Relaxed structures: BaSrTi2O6

Biaxial strain was applied to BaSrTi2O6 in the (001) plane. Positive strain is tensile. The atoms and the rest of the lattice relaxed, so that the only stress is the imposed one.

BaSrTi2O6 (P4mm), relaxed in PBEsol (VASP):
{"group": "P4mm", "cell": {"a": 3.929, "c": 7.923}, "sites": [["Ba", "1b", 0.5, 0.5, 0.2895], ["O", "1a", 0, 0, 0.279], ["O", "1a", 0, 0, 0.7826], ["O", "2c", 0, 0.5, 0.0248], ["O", "2c", 0, 0.5, 0.5396], ["Sr", "1b", 0.5, 0.5, 0.7914], ["Ti", "1a", 0, 0, 0.0397], ["Ti", "1a", 0, 0, 0.5491]]}

BaSrTi2O6 (P4mm), relaxed in rSCAN (VASP):
{"group": "P4mm", "cell": {"a": 3.945, "c": 7.956}, "sites": [["Ba", "1b", 0.5, 0.5, 0.2891], ["O", "1a", 0, 0, 0.2785], ["O", "1a", 0, 0, 0.7826], ["O", "2c", 0, 0.5, 0.0245], ["O", "2c", 0, 0.5, 0.5408], ["Sr", "1b", 0.5, 0.5, 0.791], ["Ti", "1a", 0, 0, 0.0388], ["Ti", "1a", 0, 0, 0.5494]]}

BaSrTi2O6 (P4mm), relaxed in optB88-vdW (CP2K):
{"group": "P4mm", "cell": {"a": 3.971, "c": 8.089}, "sites": [["Ba", "1b", 0.5, 0.5, 0.2904], ["O", "1a", 0, 0, 0.2744], ["O", "1a", 0, 0, 0.781], ["O", "2c", 0, 0.5, 0.0225], ["O", "2c", 0, 0.5, 0.5398], ["Sr", "1b", 0.5, 0.5, 0.7932], ["Ti", "1a", 0, 0, 0.042], ["Ti", "1a", 0, 0, 0.5545]]}

BaSrTi2O6 (P4mm), -1.5% biaxial strain in the (001) plane, relaxed in PBEsol (VASP):
{"group": "P4mm", "cell": {"a": 3.87, "c": 8.074}, "sites": [["Ba", "1b", 0.5, 0.5, 0.292], ["O", "1a", 0, 0, 0.2747], ["O", "1a", 0, 0, 0.7809], ["O", "2c", 0, 0.5, 0.0224], ["O", "2c", 0, 0.5, 0.5376], ["Sr", "1b", 0.5, 0.5, 0.7951], ["Ti", "1a", 0, 0, 0.043], ["Ti", "1a", 0, 0, 0.5542]]}

BaSrTi2O6 (P4mm), -1.5% biaxial strain in the (001) plane, relaxed in rSCAN (VASP):
{"group": "P4mm", "cell": {"a": 3.886, "c": 8.127}, "sites": [["Ba", "1b", 0.5, 0.5, 0.2918], ["O", "1a", 0, 0, 0.2732], ["O", "1a", 0, 0, 0.7806], ["O", "2c", 0, 0.5, 0.0219], ["O", "2c", 0, 0.5, 0.5386], ["Sr", "1b", 0.5, 0.5, 0.7952], ["Ti", "1a", 0, 0, 0.0428], ["Ti", "1a", 0, 0, 0.5555]]}

BaSrTi2O6 (P4mm), -1.5% biaxial strain in the (001) plane, relaxed in optB88-vdW (CP2K):
{"group": "P4mm", "cell": {"a": 3.911, "c": 8.283}, "sites": [["Ba", "1b", 0.5, 0.5, 0.2935], ["O", "1a", 0, 0, 0.2688], ["O", "1a", 0, 0, 0.7796], ["O", "2c", 0, 0.5, 0.0191], ["O", "2c", 0, 0.5, 0.539], ["Sr", "1b", 0.5, 0.5, 0.7974], ["Ti", "1a", 0, 0, 0.0439], ["Ti", "1a", 0, 0, 0.5604]]}

BaSrTi2O6 (P4mm), +1.5% biaxial strain in the (001) plane, relaxed in PBEsol (VASP):
{"group": "P4mm", "cell": {"a": 3.988, "c": 7.811}, "sites": [["Ba", "1b", 0.5, 0.5, 0.2876], ["O", "1a", 0, 0, 0.2829], ["O", "1a", 0, 0, 0.7843], ["O", "2c", 0, 0.5, 0.027], ["O", "2c", 0, 0.5, 0.5415], ["Sr", "1b", 0.5, 0.5, 0.7884], ["Ti", "1a", 0, 0, 0.0358], ["Ti", "1a", 0, 0, 0.5441]]}

BaSrTi2O6 (P4mm), +1.5% biaxial strain in the (001) plane, relaxed in rSCAN (VASP):
{"group": "P4mm", "cell": {"a": 4.004, "c": 7.843}, "sites": [["Ba", "1b", 0.5, 0.5, 0.2875], ["O", "1a", 0, 0, 0.2825], ["O", "1a", 0, 0, 0.7842], ["O", "2c", 0, 0.5, 0.0263], ["O", "2c", 0, 0.5, 0.5423], ["Sr", "1b", 0.5, 0.5, 0.7882], ["Ti", "1a", 0, 0, 0.0356], ["Ti", "1a", 0, 0, 0.5448]]}

BaSrTi2O6 (P4mm), +3% biaxial strain in the (001) plane, relaxed in PBEsol (VASP) (doubtful):
{"group": "P4mm", "cell": {"a": 4.047, "c": 7.735}, "sites": [["Ba", "1b", 0.5, 0.5, 0.286], ["O", "1a", 0, 0, 0.286], ["O", "1a", 0, 0, 0.786], ["O", "2c", 0, 0.5, 0.0288], ["O", "2c", 0, 0.5, 0.5431], ["Sr", "1b", 0.5, 0.5, 0.786], ["Ti", "1a", 0, 0, 0.0323], ["Ti", "1a", 0, 0, 0.5398]]}

BaSrTi2O6 (P4mm), +3% biaxial strain in the (001) plane, relaxed in rSCAN (VASP):
{"group": "P4mm", "cell": {"a": 4.063, "c": 7.765}, "sites": [["Ba", "1b", 0.5, 0.5, 0.2861], ["O", "1a", 0, 0, 0.2859], ["O", "1a", 0, 0, 0.7859], ["O", "2c", 0, 0.5, 0.028], ["O", "2c", 0, 0.5, 0.5437], ["Sr", "1b", 0.5, 0.5, 0.7861], ["Ti", "1a", 0, 0, 0.032], ["Ti", "1a", 0, 0, 0.5405]]}

BaSrTi2O6 (P4mm), +3% biaxial strain in the (001) plane, other dimensions held, relaxed in PBEsol (VASP):
{"group": "P4mm", "cell": {"a": 4.047, "c": 7.923}, "sites": [["Ba", "1b", 0.5, 0.5, 0.2905], ["O", "1a", 0, 0, 0.2771], ["O", "1a", 0, 0, 0.7813], ["O", "2c", 0, 0.5, 0.0246], ["O", "2c", 0, 0.5, 0.5392], ["Sr", "1b", 0.5, 0.5, 0.7929], ["Ti", "1a", 0, 0, 0.0405], ["Ti", "1a", 0, 0, 0.5499]]}

BaSrTi2O6 (P4mm), +3% biaxial strain in the (001) plane, other dimensions held, relaxed in rSCAN (VASP):
{"group": "P4mm", "cell": {"a": 4.063, "c": 7.956}, "sites": [["Ba", "1b", 0.5, 0.5, 0.2902], ["O", "1a", 0, 0, 0.2761], ["O", "1a", 0, 0, 0.781], ["O", "2c", 0, 0.5, 0.0239], ["O", "2c", 0, 0.5, 0.5402], ["Sr", "1b", 0.5, 0.5, 0.7926], ["Ti", "1a", 0, 0, 0.0406], ["Ti", "1a", 0, 0, 0.5513]]}

BaSrTi2O6 (P4mm), +3% biaxial strain in the (001) plane, other dimensions held, relaxed in optB88-vdW (CP2K):
{"group": "P4mm", "cell": {"a": 4.089, "c": 8.091}, "sites": [["Ba", "1b", 0.5, 0.5, 0.2913], ["O", "1a", 0, 0, 0.2719], ["O", "1a", 0, 0, 0.7796], ["O", "2c", 0, 0.5, 0.0222], ["O", "2c", 0, 0.5, 0.5401], ["Sr", "1b", 0.5, 0.5, 0.7947], ["Ti", "1a", 0, 0, 0.0424], ["Ti", "1a", 0, 0, 0.5556]]}
